Relaxed structures: PdSn

Biaxial strain was applied to PdSn in the (100) plane. Positive strain is tensile. The atoms and the rest of the lattice relaxed, so that the only stress is the imposed one.

PdSn (Pnma), -2% biaxial strain in the (100) plane, relaxed in r2SCAN (VASP):
{"group": "Pnma", "cell": {"a": 6.314, "b": 3.84, "c": 6.346}, "sites": [["Pd", "4c", 0.0097, 0.25, 0.8131], ["Sn", "4c", 0.1904, 0.25, 0.4108]]}

PdSn (Pnma), -2% biaxial strain in the (100) plane, relaxed in PBEsol (VASP):
{"group": "Pnma", "cell": {"a": 6.286, "b": 3.853, "c": 6.174}, "sites": [["Pd", "4c", 0.0128, 0.25, 0.8172], ["Sn", "4c", 0.1881, 0.25, 0.4052]]}

PdSn (Pnma), -1% biaxial strain in the (100) plane, relaxed in r2SCAN (VASP):
{"group": "Pnma", "cell": {"a": 6.236, "b": 3.879, "c": 6.41}, "sites": [["Pd", "4c", 0.0094, 0.25, 0.8113], ["Sn", "4c", 0.1911, 0.25, 0.4102]]}

PdSn (Pnma), -1% biaxial strain in the (100) plane, relaxed in PBEsol (VASP):
{"group": "Pnma", "cell": {"a": 6.206, "b": 3.893, "c": 6.237}, "sites": [["Pd", "4c", 0.0123, 0.25, 0.8159], ["Sn", "4c", 0.1884, 0.25, 0.4046]]}

PdSn (Pnma), +1% biaxial strain in the (100) plane, relaxed in r2SCAN (VASP):
{"group": "Pnma", "cell": {"a": 6.078, "b": 3.957, "c": 6.54}, "sites": [["Pd", "4c", 0.0086, 0.25, 0.8068], ["Sn", "4c", 0.1929, 0.25, 0.4095]]}

PdSn (Pnma), +1% biaxial strain in the (100) plane, relaxed in PBEsol (VASP):
{"group": "Pnma", "cell": {"a": 6.053, "b": 3.971, "c": 6.363}, "sites": [["Pd", "4c", 0.0113, 0.25, 0.8122], ["Sn", "4c", 0.1894, 0.25, 0.4038]]}

PdSn (Pnma), +2% biaxial strain in the (100) plane, relaxed in r2SCAN (VASP):
{"group": "Pnma", "cell": {"a": 6.0, "b": 3.996, "c": 6.605}, "sites": [["Pd", "4c", 0.0082, 0.25, 0.8038], ["Sn", "4c", 0.1944, 0.25, 0.4093]]}

PdSn (Pnma), +2% biaxial strain in the (100) plane, relaxed in PBEsol (VASP):
{"group": "Pnma", "cell": {"a": 5.975, "b": 4.011, "c": 6.426}, "sites": [["Pd", "4c", 0.0108, 0.25, 0.8097], ["Sn", "4c", 0.1903, 0.25, 0.4036]]}

PdSn (Pnma), +2% biaxial strain in the (100) plane, other dimensions held, relaxed in r2SCAN (VASP):
{"group": "Pnma", "cell": {"a": 6.155, "b": 3.996, "c": 6.605}, "sites": [["Pd", "4c", 0.007, 0.25, 0.8037], ["Sn", "4c", 0.1963, 0.25, 0.41]]}

PdSn (Pnma), +2% biaxial strain in the (100) plane, other dimensions held, relaxed in PBEsol (VASP):
{"group": "Pnma", "cell": {"a": 6.129, "b": 4.011, "c": 6.426}, "sites": [["Pd", "4c", 0.0098, 0.25, 0.8095], ["Sn", "4c", 0.1925, 0.25, 0.4041]]}
